Relaxed structures: Cs2NiF6

In Cs2NiF6, every Cs atom was replaced by K or Rb. Each began in the structure of Cs2NiF6, and the atoms and the lattice relaxed within its symmetry.

K2NiF6 (Fm-3m), relaxed in PBEsol (GPAW):
{"group": "Fm-3m", "cell": {"a": 8.056}, "sites": [["F", "24e", 0, 0, 0.278], ["K", "8c", 0.25, 0.25, 0.25], ["Ni", "4b", 0, 0, 0.5]]}

Rb2NiF6 (Fm-3m), held on the lattice of Cs2NiF6, relaxed in PBEsol (GPAW):
{"group": "Fm-3m", "cell": {"a": 8.837}, "sites": [["F", "24e", 0, 0, 0.2969], ["Ni", "4b", 0, 0, 0.5], ["Rb", "8c", 0.25, 0.25, 0.25]]}
